Relaxed structures: ZrSiC2

One point defect at a time was put into ZrSiC2: C vacancy (3-fold site); C vacancy (4-fold site). The perfect cell has 32 atoms. Its lattice was held, and the atoms relaxed.

A neutral C vacancy (3-fold site) in ZrSiC2 (P63mc), 32-atom cell, spin-polarized, relaxed in PBEsol (Quantum ESPRESSO):
{"group": "P3m1", "cell": {"a": 6.567, "c": 11.225}, "sites": [["C", "1b", "1/3", "2/3", 0.2329], ["C", "1c", "2/3", "1/3", 0.0203], ["C", "1c", "2/3", "1/3", 0.5188], ["C", "3d", 0.1588, 0.3176, 0.0144], ["C", "3d", 0.1669, 0.3338, 0.5215], ["C", "3d", 0.3325, 0.1662, 0.237], ["C", "3d", 0.5018, 0.0037, 0.7395], ["Si", "1c", "2/3", "1/3", 0.1885], ["Si", "1c", "2/3", "1/3", 0.6868], ["Si", "3d", 0.1653, 0.3306, 0.1845], ["Si", "3d", 0.1764, 0.3529, 0.6871], ["Zr", "1a", 0, 0, 0.9129], ["Zr", "1b", "1/3", "2/3", 0.4342], ["Zr", "3d", 0.3329, 0.1664, 0.437], ["Zr", "3d", 0.5003, 0.0006, 0.9381]]}

A neutral C vacancy (4-fold site) in ZrSiC2 (P63mc), 32-atom cell, spin-polarized, relaxed in PBEsol (Quantum ESPRESSO):
{"group": "P3m1", "cell": {"a": 6.567, "c": 11.225}, "sites": [["C", "1a", 0, 0, 0.0241], ["C", "1b", "1/3", "2/3", 0.7345], ["C", "1c", "2/3", "1/3", 0.2329], ["C", "3d", 0.0002, 0.5001, 0.0176], ["C", "3d", 0.1688, 0.3376, 0.2403], ["C", "3d", 0.3369, 0.1684, 0.7333], ["C", "3d", 0.5006, 0.0011, 0.5141], ["Si", "1a", 0, 0, 0.195], ["Si", "1a", 0, 0, 0.6921], ["Si", "3d", 0, 0.5, 0.6839], ["Si", "3d", 0.0011, 0.5006, 0.1869], ["Zr", "1b", "1/3", "2/3", 0.9345], ["Zr", "1c", "2/3", "1/3", 0.4291], ["Zr", "3d", 0.1605, 0.3209, 0.4375], ["Zr", "3d", 0.3301, 0.1651, 0.9358]]}
